Relaxed structures: SrPtSb

In SrPtSb, every Pt atom was replaced by Cu, Pd or Ag. Each began in the structure of SrPtSb, and the atoms and the lattice relaxed within its symmetry.

SrPtSb (P-6m2), relaxed in LDA (GPAW):
{"group": "P-6m2", "cell": {"a": 4.469, "c": 4.397}, "sites": [["Pt", "1d", "1/3", "2/3", 0.5], ["Sb", "1f", "2/3", "1/3", 0.5], ["Sr", "1a", 0, 0, 0]]}

SrPtSb (P-6m2), relaxed in TM (VASP):
{"group": "P-6m2", "cell": {"a": 4.518, "c": 4.427}, "sites": [["Pt", "1d", "1/3", "2/3", 0.5], ["Sb", "1f", "2/3", "1/3", 0.5], ["Sr", "1a", 0, 0, 0]]}

SrPtSb (P-6m2), relaxed in SCAN (GPAW):
{"group": "P-6m2", "cell": {"a": 4.467, "c": 4.568}, "sites": [["Pt", "1d", "1/3", "2/3", 0.5], ["Sb", "1f", "2/3", "1/3", 0.5], ["Sr", "1a", 0, 0, 0]]}

SrCuSb (P-6m2), relaxed in PBEsol (our DFT code):
{"group": "P-6m2", "cell": {"a": 4.415, "c": 4.528}, "sites": [["Cu", "1d", "1/3", "2/3", 0.5], ["Sb", "1f", "2/3", "1/3", 0.5], ["Sr", "1a", 0, 0, 0]]}

SrCuSb (P-6m2), relaxed in LDA (GPAW):
{"group": "P-6m2", "cell": {"a": 4.359, "c": 4.474}, "sites": [["Cu", "1d", "1/3", "2/3", 0.5], ["Sb", "1f", "2/3", "1/3", 0.5], ["Sr", "1a", 0, 0, 0]]}

SrCuSb (P-6m2), relaxed in TM (VASP):
{"group": "P-6m2", "cell": {"a": 4.425, "c": 4.519}, "sites": [["Cu", "1d", "1/3", "2/3", 0.5], ["Sb", "1f", "2/3", "1/3", 0.5], ["Sr", "1a", 0, 0, 0]]}

SrCuSb (P-6m2), relaxed in SCAN (GPAW):
{"group": "P-6m2", "cell": {"a": 4.42, "c": 4.592}, "sites": [["Cu", "1d", "1/3", "2/3", 0.5], ["Sb", "1f", "2/3", "1/3", 0.5], ["Sr", "1a", 0, 0, 0]]}

SrPdSb (P-6m2), relaxed in LDA (GPAW):
{"group": "P-6m2", "cell": {"a": 4.481, "c": 4.378}, "sites": [["Pd", "1d", "1/3", "2/3", 0.5], ["Sb", "1f", "2/3", "1/3", 0.5], ["Sr", "1a", 0, 0, 0]]}

SrPdSb (P-6m2), relaxed in TM (VASP):
{"group": "P-6m2", "cell": {"a": 4.548, "c": 4.396}, "sites": [["Pd", "1d", "1/3", "2/3", 0.5], ["Sb", "1f", "2/3", "1/3", 0.5], ["Sr", "1a", 0, 0, 0]]}

SrPdSb (P-6m2), relaxed in SCAN (GPAW):
{"group": "P-6m2", "cell": {"a": 4.512, "c": 4.525}, "sites": [["Pd", "1d", "1/3", "2/3", 0.5], ["Sb", "1f", "2/3", "1/3", 0.5], ["Sr", "1a", 0, 0, 0]]}

SrAgSb (P-6m2), relaxed in PBEsol (our DFT code):
{"group": "P-6m2", "cell": {"a": 4.666, "c": 4.48}, "sites": [["Ag", "1d", "1/3", "2/3", 0.5], ["Sb", "1f", "2/3", "1/3", 0.5], ["Sr", "1a", 0, 0, 0]]}

SrAgSb (P-6m2), relaxed in LDA (GPAW):
{"group": "P-6m2", "cell": {"a": 4.605, "c": 4.426}, "sites": [["Ag", "1d", "1/3", "2/3", 0.5], ["Sb", "1f", "2/3", "1/3", 0.5], ["Sr", "1a", 0, 0, 0]]}

SrAgSb (P-6m2), relaxed in TM (VASP):
{"group": "P-6m2", "cell": {"a": 4.685, "c": 4.459}, "sites": [["Ag", "1d", "1/3", "2/3", 0.5], ["Sb", "1f", "2/3", "1/3", 0.5], ["Sr", "1a", 0, 0, 0]]}

SrAgSb (P-6m2), relaxed in SCAN (GPAW):
{"group": "P-6m2", "cell": {"a": 4.671, "c": 4.542}, "sites": [["Ag", "1d", "1/3", "2/3", 0.5], ["Sb", "1f", "2/3", "1/3", 0.5], ["Sr", "1a", 0, 0, 0]]}

SrCuSb (P-6m2), held on the lattice of SrPtSb, relaxed in r2SCAN (our DFT code):
{"group": "P-6m2", "cell": {"a": 4.531, "c": 4.54}, "sites": [["Cu", "1d", "1/3", "2/3", 0.5], ["Sb", "1f", "2/3", "1/3", 0.5], ["Sr", "1a", 0, 0, 0]]}

SrCuSb (P-6m2), held on the lattice of SrPtSb, relaxed in PBEsol (our DFT code):
{"group": "P-6m2", "cell": {"a": 4.511, "c": 4.444}, "sites": [["Cu", "1d", "1/3", "2/3", 0.5], ["Sb", "1f", "2/3", "1/3", 0.5], ["Sr", "1a", 0, 0, 0]]}

SrCuSb (P-6m2), held on the lattice of SrPtSb, relaxed in LDA (GPAW):
{"group": "P-6m2", "cell": {"a": 4.469, "c": 4.397}, "sites": [["Cu", "1d", "1/3", "2/3", 0.5], ["Sb", "1f", "2/3", "1/3", 0.5], ["Sr", "1a", 0, 0, 0]]}

SrCuSb (P-6m2), held on the lattice of SrPtSb, relaxed in TM (VASP):
{"group": "P-6m2", "cell": {"a": 4.518, "c": 4.427}, "sites": [["Cu", "1d", "1/3", "2/3", 0.5], ["Sb", "1f", "2/3", "1/3", 0.5], ["Sr", "1a", 0, 0, 0]]}

SrCuSb (P-6m2), held on the lattice of SrPtSb, relaxed in SCAN (GPAW):
{"group": "P-6m2", "cell": {"a": 4.467, "c": 4.567}, "sites": [["Cu", "1d", "1/3", "2/3", 0.5], ["Sb", "1f", "2/3", "1/3", 0.5], ["Sr", "1a", 0, 0, 0]]}
